Relaxed structures: WMo7N8

Hydrostatic pressure was applied to WMo7N8. The atoms and the lattice relaxed at each pressure.

WMo7N8 (Cm), relaxed in revPBE (SIESTA):
{"group": "Cm", "cell": {"a": 10.038, "b": 5.762, "c": 5.681, "beta": 90.04}, "sites": [["Mo", "2a", 0.0103, 0, 0.4889], ["Mo", "2a", 0.4891, 0, 0.9918], ["Mo", "2a", 0.4899, 0.5, 0.9894], ["Mo", "4b", 0.2399, 0.2626, 0.4912], ["Mo", "4b", 0.2603, 0.2373, 0.9912], ["N", "2a", 0.1654, 0.5, 0.2213], ["N", "2a", 0.1666, 0, 0.2362], ["N", "2a", 0.3336, 0.5, 0.7369], ["N", "2a", 0.335, 0, 0.72], ["N", "4b", 0.0825, 0.2513, 0.7522], ["N", "4b", 0.4169, 0.2479, 0.2543], ["W", "2a", 0.011, 0.5, 0.4918]]}

WMo7N8 (Cm), at 3 GPa, relaxed in PBE (Quantum ESPRESSO):
{"group": "Cm", "cell": {"a": 9.933, "b": 5.714, "c": 5.658, "beta": 90.03}, "sites": [["Mo", "2a", 0.0085, 0, 0.4884], ["Mo", "2a", 0.4898, 0, 0.9915], ["Mo", "2a", 0.4918, 0.5, 0.9888], ["Mo", "4b", 0.2414, 0.262, 0.4918], ["Mo", "4b", 0.259, 0.2381, 0.9917], ["N", "2a", 0.1656, 0.5, 0.2222], ["N", "2a", 0.1669, 0, 0.2376], ["N", "2a", 0.3336, 0.5, 0.7381], ["N", "2a", 0.3344, 0, 0.7216], ["N", "4b", 0.0825, 0.2512, 0.7512], ["N", "4b", 0.4169, 0.2483, 0.2525], ["W", "2a", 0.0098, 0.5, 0.4914]]}

WMo7N8 (Cm), at 3 GPa, relaxed in revPBE (SIESTA):
{"group": "Cm", "cell": {"a": 9.995, "b": 5.742, "c": 5.673, "beta": 90.03}, "sites": [["Mo", "2a", 0.0095, 0, 0.4893], ["Mo", "2a", 0.4894, 0, 0.9915], ["Mo", "2a", 0.4907, 0.5, 0.9897], ["Mo", "4b", 0.2405, 0.2622, 0.4914], ["Mo", "4b", 0.2597, 0.2379, 0.9914], ["N", "2a", 0.1655, 0.5, 0.2213], ["N", "2a", 0.1668, 0, 0.2365], ["N", "2a", 0.3336, 0.5, 0.7371], ["N", "2a", 0.3348, 0, 0.7202], ["N", "4b", 0.0825, 0.2514, 0.7519], ["N", "4b", 0.4169, 0.2479, 0.2538], ["W", "2a", 0.0106, 0.5, 0.4914]]}

WMo7N8 (Cm), at 6 GPa, relaxed in PBE (Quantum ESPRESSO):
{"group": "Cm", "cell": {"a": 9.894, "b": 5.695, "c": 5.65, "beta": 90.02}, "sites": [["Mo", "2a", 0.0078, 0, 0.4883], ["Mo", "2a", 0.4901, 0, 0.9914], ["Mo", "2a", 0.4926, 0.5, 0.9887], ["Mo", "4b", 0.2419, 0.2619, 0.4918], ["Mo", "4b", 0.2585, 0.2384, 0.9918], ["N", "2a", 0.1656, 0.5, 0.2224], ["N", "2a", 0.167, 0, 0.2381], ["N", "2a", 0.3336, 0.5, 0.7387], ["N", "2a", 0.3343, 0, 0.7219], ["N", "4b", 0.0826, 0.2512, 0.7509], ["N", "4b", 0.4169, 0.2484, 0.2521], ["W", "2a", 0.0094, 0.5, 0.4913]]}

WMo7N8 (Cm), at 6 GPa, relaxed in revPBE (SIESTA):
{"group": "Cm", "cell": {"a": 9.956, "b": 5.722, "c": 5.664, "beta": 90.03}, "sites": [["Mo", "2a", 0.009, 0, 0.4893], ["Mo", "2a", 0.4897, 0, 0.9914], ["Mo", "2a", 0.4913, 0.5, 0.9897], ["Mo", "4b", 0.2409, 0.2618, 0.4913], ["Mo", "4b", 0.2593, 0.2383, 0.9913], ["N", "2a", 0.1655, 0.5, 0.2216], ["N", "2a", 0.1667, 0, 0.2369], ["N", "2a", 0.3336, 0.5, 0.7375], ["N", "2a", 0.3347, 0, 0.7205], ["N", "4b", 0.0825, 0.2513, 0.7518], ["N", "4b", 0.4169, 0.248, 0.2535], ["W", "2a", 0.0101, 0.5, 0.4913]]}

WMo7N8 (Cm), at 9 GPa, relaxed in PBE (Quantum ESPRESSO):
{"group": "Cm", "cell": {"a": 9.858, "b": 5.676, "c": 5.642, "beta": 90.02}, "sites": [["Mo", "2a", 0.0071, 0, 0.4883], ["Mo", "2a", 0.4903, 0, 0.9913], ["Mo", "2a", 0.4934, 0.5, 0.9887], ["Mo", "4b", 0.2425, 0.2618, 0.4919], ["Mo", "4b", 0.2579, 0.2385, 0.9918], ["N", "2a", 0.1656, 0.5, 0.2226], ["N", "2a", 0.167, 0, 0.2387], ["N", "2a", 0.3336, 0.5, 0.7393], ["N", "2a", 0.3342, 0, 0.7222], ["N", "4b", 0.0826, 0.2512, 0.7506], ["N", "4b", 0.4169, 0.2485, 0.2516], ["W", "2a", 0.009, 0.5, 0.4913]]}

WMo7N8 (Cm), at 9 GPa, relaxed in revPBE (SIESTA):
{"group": "Cm", "cell": {"a": 9.914, "b": 5.703, "c": 5.657, "beta": 90.03}, "sites": [["Mo", "2a", 0.0079, 0, 0.4889], ["Mo", "2a", 0.4899, 0, 0.9915], ["Mo", "2a", 0.4924, 0.5, 0.9893], ["Mo", "4b", 0.2416, 0.262, 0.4914], ["Mo", "4b", 0.2586, 0.2381, 0.9914], ["N", "2a", 0.1655, 0.5, 0.2218], ["N", "2a", 0.1668, 0, 0.2381], ["N", "2a", 0.3336, 0.5, 0.7386], ["N", "2a", 0.3346, 0, 0.7208], ["N", "4b", 0.0826, 0.2513, 0.7512], ["N", "4b", 0.4169, 0.2481, 0.2528], ["W", "2a", 0.0098, 0.5, 0.4914]]}
